Y3Ni (Cmcm)

The starting structure is a calculated one from the Alexandria database (agm002227547).

How was it computed?
We optimised the atoms and lattice with plane-wave r2SCAN in VASP, keeping the symmetry. For comparison we relaxed it with PBEsol (Quantum ESPRESSO), the machine-learned potential MACE-MPA-0 and N12 (VASP).

Computing times, on virtual CPUs of a shared Intel Xeon server
Method | k-points | One run
r2SCAN (VASP) | 11×11×4 | not given
r2SCAN (GPAW) | 11×11×4 | 18 min on 8 CPUs
PBEsol (Quantum ESPRESSO) | 11×11×4 | not given
N12 (VASP) | 11×11×4 | not given
MACE-MPA-0 | n/a | under 1 s on 1 CPU
One run is the wall time to compute the 8-atom cell from scratch, at fixed geometry with those k-points, plus any analysis of its bands, orbitals and charges, which differs between methods.

A machine-learned potential finds that this structure, once disturbed, distorts and gains at least 8 meV per atom. The properties listed below are for a state with no moment on Ni. N12 is a nonseparable gradient functional of the Minnesota family, fitted to molecules and solids. The density of states is a broadened average over interpolated bands, and can be 20% or more from the value at the Fermi level itself.

What does the calculation predict?
Property | Method and value
Formation energy (eV/atom) | r2SCAN gives −0.197, PBEsol gives −0.195, MACE-MPA-0 gives −0.215
Volume per atom (Å³) | r2SCAN gives 27.04, PBEsol gives 25.18, MACE-MPA-0 gives 26.46, N12 gives 25.80
Density of states at E_F (states/eV per atom) | r2SCAN gives 1.35, PBEsol gives 1.43, N12 gives 1.59

It has no band gap in r2SCAN.

What has been measured?
A sample of this composition has been made, with a cell that fits Pnma (Strychalska-Nowak et al., 2017).

What is known of its stability?
At 0 K, MACE-MPA-0 finds it unstable against strain.

Where are the atoms?
The crystal is orthorhombic (Cmcm). Its primitive cell in POSCAR format:
Y3Ni
1.0
1.8015 -6.1016 0
1.8015 6.1016 0
0 0 9.8383
Ni Y
2 6
Direct
0.2401 0.7599 0.25
0.7599 0.2401 0.75
0.9112 0.0888 0.25
0.0888 0.9112 0.75
0.637 0.363 0.0751
0.363 0.637 0.9249
0.363 0.637 0.5751
0.637 0.363 0.4249